Relaxed structures: InGa4Bi

The outermost plane of Ga on both faces of a (11-20) film of InGa4Bi was replaced by Zn, Ge or Sn. The film has 18 atoms in its cell. They relaxed, at the in-plane lattice that an earlier step gave it.

A (11-20) film of InGa4Bi, about 7 Å thick, relaxed in PBEsol:
18
Lattice="6.63 0 0 0 8.2869 0 0 0 17.73" pbc="T T F"
In 0 4.143 6.38
Ga 1.487 1.357 6.514
Ga 5.143 1.357 6.514
Ga 1.487 6.93 6.514
Ga 5.143 6.93 6.514
Bi 3.315 4.143 6.667
In 0 0 8.865
Bi 3.315 0 8.865
Ga 1.536 2.801 8.865
Ga 5.094 2.801 8.865
Ga 1.536 5.486 8.865
Ga 5.094 5.486 8.865
Bi 3.315 4.143 11.063
Ga 1.487 1.357 11.216
Ga 5.143 1.357 11.216
Ga 1.487 6.93 11.216
Ga 5.143 6.93 11.216
In 0 4.143 11.35

A (11-20) film of InGa4Bi, about 7 Å thick, relaxed in r2SCAN:
18
Lattice="6.63 0 0 0 8.2869 0 0 0 17.73" pbc="T T F"
In 0 4.143 6.271
Ga 1.468 1.347 6.518
Ga 5.162 1.347 6.518
Ga 1.468 6.94 6.518
Ga 5.162 6.94 6.518
Bi 3.315 4.143 6.656
In 0 0 8.865
Bi 3.315 0 8.865
Ga 1.5 2.816 8.865
Ga 5.131 2.816 8.865
Ga 1.5 5.471 8.865
Ga 5.131 5.471 8.865
Bi 3.315 4.143 11.074
Ga 1.468 1.347 11.212
Ga 5.162 1.347 11.212
Ga 1.468 6.94 11.212
Ga 5.162 6.94 11.212
In 0 4.143 11.459

A (11-20) film of InGa4Bi, about 7 Å thick, with Zn for the outermost Ga, relaxed in PBEsol:
18
Lattice="6.63 0 0 0 8.2869 0 0 0 17.9763" pbc="T T F"
In 0 4.143 6.413
Zn 1.383 1.312 6.726
Zn 5.247 1.312 6.726
Zn 1.383 6.975 6.726
Zn 5.247 6.975 6.726
Bi 3.315 4.143 6.826
In 0 0 8.988
Bi 3.315 0 8.988
Ga 1.546 2.768 8.988
Ga 5.084 2.768 8.988
Ga 1.546 5.519 8.988
Ga 5.084 5.519 8.988
Bi 3.315 4.143 11.15
Zn 1.383 1.312 11.25
Zn 5.247 1.312 11.25
Zn 1.383 6.975 11.25
Zn 5.247 6.975 11.25
In 0 4.143 11.564

A (11-20) film of InGa4Bi, about 7 Å thick, with Zn for the outermost Ga, relaxed in r2SCAN:
18
Lattice="6.63 0 0 0 8.2869 0 0 0 17.9763" pbc="T T F"
In 0 4.143 6.286
Zn 1.37 1.307 6.711
Zn 5.26 1.307 6.711
Zn 1.37 6.98 6.711
Zn 5.26 6.98 6.711
Bi 3.315 4.143 6.812
In 0 0 8.988
Bi 3.315 0 8.988
Ga 1.498 2.778 8.988
Ga 5.132 2.778 8.988
Ga 1.498 5.509 8.988
Ga 5.132 5.509 8.988
Bi 3.315 4.143 11.164
Zn 1.37 1.307 11.265
Zn 5.26 1.307 11.265
Zn 1.37 6.98 11.265
Zn 5.26 6.98 11.265
In 0 4.143 11.691

A (11-20) film of InGa4Bi, about 7 Å thick, with Ge for the outermost Ga, relaxed in PBEsol:
18
Lattice="6.63 0 0 0 8.2869 0 0 0 17.9763" pbc="T T F"
In 0 4.143 6.364
Ge 1.394 1.427 6.78
Ge 5.236 1.427 6.78
Bi 3.315 4.143 6.775
Ge 1.394 6.86 6.78
Ge 5.236 6.86 6.78
In 0 0 8.988
Bi 3.315 0 8.988
Ga 1.483 2.836 8.988
Ga 5.147 2.836 8.988
Ga 1.483 5.451 8.988
Ga 5.147 5.451 8.988
Ge 1.394 1.427 11.197
Ge 5.236 1.427 11.197
Bi 3.315 4.143 11.201
Ge 1.394 6.86 11.197
Ge 5.236 6.86 11.197
In 0 4.143 11.612

A (11-20) film of InGa4Bi, about 7 Å thick, with Ge for the outermost Ga, relaxed in r2SCAN:
18
Lattice="6.63 0 0 0 8.2869 0 0 0 17.9763" pbc="T T F"
In 0 4.143 6.203
Bi 3.315 4.143 6.684
Ge 1.366 1.457 6.773
Ge 5.264 1.457 6.773
Ge 1.366 6.83 6.773
Ge 5.264 6.83 6.773
In 0 0 8.988
Bi 3.315 0 8.988
Ga 1.479 2.857 8.988
Ga 5.151 2.857 8.988
Ga 1.479 5.43 8.988
Ga 5.151 5.43 8.988
Ge 1.366 1.457 11.203
Ge 5.264 1.457 11.203
Ge 1.366 6.83 11.203
Ge 5.264 6.83 11.203
Bi 3.315 4.143 11.292
In 0 4.143 11.773

A (11-20) film of InGa4Bi, about 7 Å thick, with Sn for the outermost Ga, relaxed in PBEsol:
18
Lattice="6.63 0 0 0 8.2869 0 0 0 17.9763" pbc="T T F"
In 0 4.143 6.108
Sn 1.651 1.496 6.475
Sn 4.979 1.496 6.475
Sn 1.651 6.79 6.475
Sn 4.979 6.79 6.475
Bi 3.315 4.143 6.958
In 0 0 8.988
Bi 3.315 0 8.988
Ga 1.33 2.786 8.988
Ga 5.3 2.786 8.988
Ga 1.33 5.501 8.988
Ga 5.3 5.501 8.988
Bi 3.315 4.143 11.018
Sn 1.651 1.496 11.501
Sn 4.979 1.496 11.501
Sn 1.651 6.79 11.501
Sn 4.979 6.79 11.501
In 0 4.143 11.868
